PbSnBr4 (R-3m)

This crystal was built from PbSnI4 (R-3m; itself made from PbI2 by substitution) by replacing I by Br.

How was it computed?
VASP relaxed the cell in rev-vdW-DF2, with PBE PAW potentials (Br, Sn_d, Pb_d), a 450 eV cutoff, Gaussian smearing of 0.02 eV. That geometry also served for the hybrid PBEsol0 (PySCF). A copy was also relaxed with r2SCAN+rVV10 (VASP).

Computing times, on virtual CPUs of a shared server
Method | k-points | One run
rev-vdW-DF2 (VASP) | 8×8×8 | not given
r2SCAN+rVV10 (VASP) | 8×8×8 | not given
PBEsol0 (PySCF) | 4×4×4 | 2.3 h on 1 CPU
One run is the wall time to compute the 6-atom cell from scratch, at fixed geometry with those k-points, plus any analysis of its bands, orbitals and charges, which differs between methods.

Spin-orbit coupling is left out of the properties listed below, though the crystal holds Pb. The formation energy's elemental references include the Br2 molecule.

Where are the atoms?
The crystal is trigonal (R-3m). Its primitive cell in extended XYZ format, in Å:
6
Lattice="2.1859 3.786 0 -2.1859 3.786 0 0 -2.524 12.5874" pbc="T T T"
Sn 0 2.524 6.294
Br 0 5.048 7.951
Br 0 0 4.636
Br 0 5.048 1.714
Br 0 0 10.873
Pb 0 0 0

What does the calculation predict?
Property | Method and value
Band gap (eV) | rev-vdW-DF2 gives 2.08, PBEsol0 gives 3.63, r2SCAN+rVV10 gives 2.35
Formation energy (eV/atom) | rev-vdW-DF2 gives −1.072, r2SCAN+rVV10 gives −1.118
Volume per atom (Å³) | rev-vdW-DF2 gives 34.72, r2SCAN+rVV10 gives 34.33
Bulk modulus (GPa) | rev-vdW-DF2 gives 16
Harmonic-mean electron mass (m_e) | rev-vdW-DF2 gives 0.422, r2SCAN+rVV10 gives 0.450
Harmonic-mean hole mass (m_e) | r2SCAN+rVV10 gives 2.83

In rev-vdW-DF2 the gap is nearly direct; the valence edge is mainly Br p and Sn s; the conduction edge is mainly Sn p. Local-orbital LDA in the program SIESTA disagrees on the harmonic-mean hole mass, giving 0.57 m_e.

What is known of its stability?
At 0 K, rev-vdW-DF2 finds no imaginary vibration at the zone centre.